Relaxed structures: CdZn2S2Se

Films of CdZn2S2Se with (100) faces were cut to different thicknesses. Each has the bulk's composition, and bare surfaces. Indices refer to the conventional cell of the ordered crystal (Imm2). On the tetragonal axes of the simpler crystal in which S and Se aren't told apart, (100) is of the type {100}. The in-plane lattice was held at the bulk's, and all atoms relaxed.

CdZn2S2Se (Imm2), relaxed in PBE (GPAW):
{"group": "Imm2", "cell": {"a": 3.992, "b": 4.021, "c": 17.216}, "sites": [["Cd", "2b", 0, 0.5, 0.3274], ["S", "2a", 0, 0, 0.2365], ["S", "2a", 0, 0, 0.5865], ["Se", "2a", 0, 0, 0.9275], ["Zn", "2b", 0, 0.5, 0.0106], ["Zn", "2b", 0, 0.5, 0.6614]]}

The (100) surface of CdZn2S2Se (Imm2), 4.0 Å film, relaxed in PBE (GPAW):
12
Lattice="17.2163 0 0 0 4.0212 0 0 0 14.998" pbc="T T F"
Se 7.273 0 5.303
Zn 8.354 2.011 6.115
S 13.382 0 6.535
Zn 11.202 0 7.133
Cd 5.623 0 7.295
S 1.511 0 7.473
S 10.119 2.011 7.525
Cd 14.231 2.011 7.703
Zn 2.594 2.011 7.865
S 4.774 2.011 8.463
Zn 16.962 0 8.883
Se 15.881 2.011 9.695

The (100) surface of CdZn2S2Se (Imm2), 6.0 Å film, relaxed in PBE (GPAW):
18
Lattice="17.2163 0 0 0 4.0212 0 0 0 16.9959" pbc="T T F"
Se 7.372 0 6.212
S 12.67 0 6.423
S 1.574 0 6.466
Cd 14.034 2.011 6.827
Zn 2.617 2.011 6.937
Zn 8.514 2.011 6.889
Zn 0.359 0 8.498
Cd 5.966 0 8.498
Zn 11.54 0 8.498
S 4.341 2.011 8.498
S 10.187 2.011 8.498
Se 16.081 2.011 8.498
Zn 2.617 2.011 10.059
Zn 8.514 2.011 10.106
Cd 14.034 2.011 10.169
S 1.574 0 10.53
S 12.67 0 10.573
Se 7.372 0 10.784

The (100) surface of CdZn2S2Se (Imm2), 8.0 Å film, relaxed in PBE (GPAW):
24
Lattice="17.2163 0 0 0 4.0212 0 0 0 18.9939" pbc="T T F"
Se 7.454 0 6.232
S 1.64 0 6.404
S 12.55 0 6.388
Cd 13.893 2.011 6.883
Zn 2.608 2.011 7.018
Zn 8.513 2.011 7.058
Zn 0.252 0 8.274
Cd 5.863 0 8.332
Zn 11.465 0 8.439
Se 16.012 2.011 8.394
S 4.286 2.011 8.6
S 10.153 2.011 8.675
S 1.544 0 10.319
S 12.895 0 10.394
Se 7.404 0 10.6
Zn 2.857 2.011 10.555
Zn 8.86 2.011 10.72
Cd 14.471 2.011 10.662
Zn 17.122 0 11.936
Zn 11.216 0 11.976
Cd 5.285 0 12.111
S 3.942 2.011 12.605
S 10.248 2.011 12.59
Se 16.062 2.011 12.762
